Relaxed structures: Y2Ir3NiAl4

One point defect at a time was put into Y2Ir3NiAl4: Ni-on-Y antisite; Ni interstitial. The perfect cell has 30 atoms. Its lattice was held, and the atoms relaxed.

Y2Ir3NiAl4 (P-4m2), relaxed in r2SCAN:
{"group": "P-4m2", "cell": {"a": 4.089, "c": 10.421}, "sites": [["Al", "1c", 0.5, 0.5, 0.5], ["Al", "1d", 0, 0, 0.5], ["Al", "2g", 0, 0.5, 0.8781], ["Ir", "1b", 0.5, 0.5, 0], ["Ir", "2g", 0, 0.5, 0.6401], ["Ni", "1a", 0, 0, 0], ["Y", "2g", 0, 0.5, 0.243]]}

Y2Ir3NiAl4 (started in P-4m2), relaxed in PBEsol (doubtful: it relaxed to a cell whose proportions differ from the given one's by over 8%):
{"group": "C222", "cell": {"a": 5.724, "b": 5.725, "c": 10.484}, "sites": [["Al", "2c", 0, 0.5, 0.5], ["Al", "2d", 0, 0, 0.5], ["Al", "4k", 0.25, 0.25, 0.8767], ["Ir", "2b", 0, 0.5, 0], ["Ir", "4k", 0.25, 0.25, 0.6412], ["Ni", "2a", 0, 0, 0], ["Y", "4k", 0.25, 0.25, 0.2443]]}

A neutral Ni-on-Y antisite in Y2Ir3NiAl4 (P-4m2), 30-atom cell, relaxed in r2SCAN:
30
Lattice="4.0886 -4.0886 0 -8.1772 -4.0886 0 0 0 -10.4205" pbc="T T T"
Ni -8.14 -4.088 -10.408
Ni -4.126 -4.089 -10.408
Ni 0 -4.089 -10.333
Ir -2.044 -2.044 -10.304
Al -2.152 -4.176 -9.087
Al -6.133 -4.089 -9.052
Al 2.152 -4.001 -9.087
Ni -4.089 -6.133 -8.748
Y 0.022 -6.107 -7.843
Y -0.022 -2.07 -7.843
Ir -6.133 -4.089 -6.62
Ir -2.034 -4.086 -6.628
Ir 2.034 -4.091 -6.628
Al -4.074 -8.119 -5.227
Al -2.091 -6.151 -5.222
Al -6.086 -6.115 -5.222
Al -4.104 -4.146 -5.227
Al 0 -4.089 -5.187
Al -2.044 -2.044 -5.193
Ir -4.101 -2.07 -3.756
Ir 0.013 -2.018 -3.756
Ir -4.089 -6.133 -3.69
Y -6.133 -4.089 -2.495
Y -2.042 -4.131 -2.512
Y 2.042 -4.046 -2.512
Al -4.044 -2.042 -1.256
Al -0.045 -2.046 -1.256
Al -4.089 -6.133 -1.227
Ir -2.019 -6.171 0
Ir -6.158 -6.095 0

A neutral Ni-on-Y antisite in Y2Ir3NiAl4 (P-4m2), 30-atom cell, relaxed in PBEsol (doubtful: it relaxed to a cell whose proportions differ from the given one's by over 8%):
30
Lattice="4.0485 -4.0485 0 -8.0956 -4.0471 0 0 0 -10.4835" pbc="T T T"
Ni -8.055 -4.051 -10.476
Ni -4.088 -4.044 -10.476
Ni 0 -4.048 -10.39
Ir -2.024 -2.024 -10.352
Al -2.14 -4.146 -9.133
Al -6.072 -4.047 -9.089
Al 2.141 -3.95 -9.133
Ni -4.047 -6.072 -8.792
Y 0.032 -6.04 -7.88
Y -0.031 -2.056 -7.88
Ir -2.025 -4.062 -6.686
Ir -6.072 -4.047 -6.665
Ir 2.026 -4.034 -6.686
Al -4.032 -8.044 -5.248
Al -6.036 -6.05 -5.24
Al -2.059 -6.093 -5.24
Al -4.063 -4.099 -5.248
Al 0 -4.048 -5.235
Al -2.024 -2.024 -5.249
Ir -4.043 -2.04 -3.767
Ir -0.004 -2.007 -3.767
Ir -4.047 -6.072 -3.695
Y -2.022 -4.101 -2.541
Y -6.072 -4.047 -2.512
Y 2.023 -3.995 -2.541
Al -3.99 -2.016 -1.28
Al -0.057 -2.031 -1.28
Al -4.047 -6.072 -1.242
Ir -1.99 -6.116 -0.007
Ir -6.105 -6.027 -0.007

A neutral Ni interstitial in Y2Ir3NiAl4 (P-4m2), 30-atom cell, relaxed in r2SCAN:
31
Lattice="4.0886 -4.0886 0 -8.1772 -4.0886 0 0 0 -10.4205" pbc="T T T"
Ni -8.141 -4.097 -10.392
Ni -0.037 -4.08 -10.392
Ir -2.044 -6.133 -10.339
Al 2.044 -4.089 -9.246
Al -6.102 -4.098 -9.107
Al -2.075 -4.079 -9.107
Y -4.056 -6.152 -7.873
Y -0.032 -6.114 -7.873
Y 0 -2.044 -7.926
Ir 2.044 -4.089 -6.8
Ir -6.138 -4.059 -6.644
Ir -2.039 -4.118 -6.644
Al 0.047 -4.073 -5.27
Al 4.041 -4.105 -5.27
Al 2.009 -2.081 -5.311
Al -2.009 -2.008 -5.311
Al -2.044 -6.133 -5.155
Al -4.089 -4.089 -5.2
Ir -4.189 -6.183 -3.813
Ir -3.988 -1.994 -3.813
Ir 0 -2.044 -3.778
Ni -2.044 -6.133 -2.608
Y -6.125 -4.469 -2.584
Y -2.052 -3.708 -2.584
Y 2.044 -4.089 -2.541
Al -4.019 -6.181 -1.278
Al -0.07 -6.085 -1.278
Al 0 -2.044 -1.223
Ir -6.086 -6.101 -0.032
Ni -4.089 -4.089 -0.001
Ir -2.091 -2.076 -0.032

A neutral Ni interstitial in Y2Ir3NiAl4 (P-4m2), 30-atom cell, relaxed in PBEsol (doubtful: it relaxed to a cell whose proportions differ from the given one's by over 8%):
31
Lattice="4.0485 -4.0485 0 -8.0956 -4.0471 0 0 0 -10.4835" pbc="T T T"
Ni -8.056 -4.061 -10.453
Ni -0.039 -4.034 -10.453
Ir -2.023 -6.072 -10.409
Al 2.024 -4.048 -9.29
Al -6.037 -4.055 -9.151
Al -2.058 -4.04 -9.151
Y 0 -2.024 -7.97
Y -4.025 -6.096 -7.919
Y -0.022 -6.048 -7.919
Ir 2.024 -4.048 -6.853
Ir -2.034 -4.1 -6.696
Ir -6.061 -3.995 -6.696
Al -1.986 -2 -5.354
Al 1.987 -2.048 -5.354
Al 0.041 -4.028 -5.312
Al -0.04 -0.02 -5.312
Al -2.023 -6.072 -5.162
Al -4.048 -4.048 -5.208
Ir -4.166 -6.142 -3.822
Ir 0.119 -6.002 -3.822
Ir 0 -2.024 -3.792
Ni -2.023 -6.072 -2.622
Y -6.059 -4.428 -2.595
Y 2.024 -4.048 -2.563
Y -2.036 -3.667 -2.595
Al -3.982 -6.13 -1.298
Al -0.065 -6.013 -1.298
Al 0 -2.024 -1.247
Ir -6.026 -6.037 -0.032
Ni -4.048 -4.048 -0.011
Ir -2.07 -2.058 -0.032
